Relaxed structures: PbTe

One point defect at a time was put into PbTe: Pb vacancy; Pb-on-Te antisite; Li interstitial. The perfect cell has 32 atoms. Its lattice was held, and the atoms relaxed.

A neutral Pb-on-Te antisite in PbTe (Fm-3m), 32-atom cell, relaxed in PBEsol (VASP):
{"group": "Im-3m", "cell": {"a": 12.884}, "sites": [["Pb", "2a", 0, 0, 0], ["Pb", "8c", 0.25, 0.25, 0.25], ["Pb", "12d", 0, 0.25, 0.5], ["Pb", "12e", 0, 0, 0.251], ["Te", "6b", 0, 0, 0.5], ["Te", "24h", 0, 0.2506, 0.2506]]}

A neutral Li interstitial in PbTe (Fm-3m), 32-atom cell, relaxed in PBEsol (VASP):
{"group": "I-43m", "cell": {"a": 12.884}, "sites": [["Li", "2a", 0, 0, 0], ["Pb", "8c", 0.137, 0.137, 0.863], ["Pb", "24g", 0.1231, 0.1231, 0.3712], ["Te", "8c", 0.1231, 0.1231, 0.1231], ["Te", "24g", 0.1208, 0.3738, 0.3738]]}
